Relaxed structures: Hf2Rh

One point defect at a time was put into Hf2Rh: Rh vacancy; Hf-on-Rh antisite. The perfect cell has 24 atoms. Its lattice was held, and the atoms relaxed.

Hf2Rh (Fd-3m), relaxed in r2SCAN:
{"group": "Fd-3m", "origin": 2, "cell": {"a": 12.304}, "sites": [["Hf", "16c", 0, 0, 0], ["Hf", "48f", 0.0611, 0.375, 0.875], ["Rh", "32e", 0.0282, 0.0282, 0.2218]]}

Hf2Rh (Fd-3m), relaxed in PBEsol:
{"group": "Fd-3m", "origin": 2, "cell": {"a": 12.204}, "sites": [["Hf", "16c", 0, 0, 0], ["Hf", "48f", 0.0614, 0.375, 0.875], ["Rh", "32e", 0.0293, 0.0293, 0.2207]]}

A neutral Rh vacancy in Hf2Rh (Fd-3m), 24-atom cell, relaxed in r2SCAN:
{"group": "R3m", "cell": {"a": 8.7, "c": 21.311}, "sites": [["Hf", "3a", 0, 0, 0.3697], ["Hf", "9b", 0.0489, 0.5245, 0.8762], ["Hf", "9b", 0.0841, 0.5421, 0.7335], ["Hf", "9b", 0.0929, 0.5465, 0.4759], ["Hf", "9b", 0.2002, 0.4004, 0.5995], ["Hf", "9b", 0.2094, 0.4188, 0.3518], ["Rh", "3a", 0, 0, 0.5837], ["Rh", "9b", 0.1029, 0.5515, 0.1402], ["Rh", "9b", 0.1959, 0.3917, 0.9537]]}

A neutral Rh vacancy in Hf2Rh (Fd-3m), 24-atom cell, relaxed in PBEsol:
{"group": "R3m", "cell": {"a": 8.629, "c": 21.138}, "sites": [["Hf", "3a", 0, 0, 0.3698], ["Hf", "9b", 0.0493, 0.5247, 0.876], ["Hf", "9b", 0.0839, 0.542, 0.734], ["Hf", "9b", 0.0928, 0.5464, 0.476], ["Hf", "9b", 0.1994, 0.3989, 0.5992], ["Hf", "9b", 0.2093, 0.4187, 0.352], ["Rh", "3a", 0, 0, 0.5827], ["Rh", "9b", 0.1062, 0.5531, 0.1406], ["Rh", "9b", 0.1961, 0.3922, 0.9534]]}

A neutral Hf-on-Rh antisite in Hf2Rh (Fd-3m), 24-atom cell, relaxed in r2SCAN:
{"group": "R3m", "cell": {"a": 8.7, "c": 21.311}, "sites": [["Hf", "3a", 0, 0, 0.1689], ["Hf", "3a", 0, 0, 0.3731], ["Hf", "9b", 0.0806, 0.5403, 0.4788], ["Hf", "9b", 0.0891, 0.5445, 0.7301], ["Hf", "9b", 0.1824, 0.3648, 0.2077], ["Hf", "9b", 0.2076, 0.4152, 0.355], ["Hf", "9b", 0.2107, 0.4213, 0.6057], ["Rh", "3a", 0, 0, 0.602], ["Rh", "9b", 0.0761, 0.538, 0.1303], ["Rh", "9b", 0.2095, 0.4191, 0.9444]]}

A neutral Hf-on-Rh antisite in Hf2Rh (Fd-3m), 24-atom cell, relaxed in PBEsol:
{"group": "R3m", "cell": {"a": 8.629, "c": 21.138}, "sites": [["Hf", "3a", 0, 0, 0.168], ["Hf", "3a", 0, 0, 0.3734], ["Hf", "9b", 0.0807, 0.5403, 0.4791], ["Hf", "9b", 0.0887, 0.5444, 0.7296], ["Hf", "9b", 0.1817, 0.3633, 0.2078], ["Hf", "9b", 0.2075, 0.415, 0.3552], ["Hf", "9b", 0.2105, 0.4209, 0.6057], ["Rh", "3a", 0, 0, 0.6016], ["Rh", "9b", 0.0778, 0.5389, 0.1307], ["Rh", "9b", 0.2104, 0.4208, 0.9444]]}
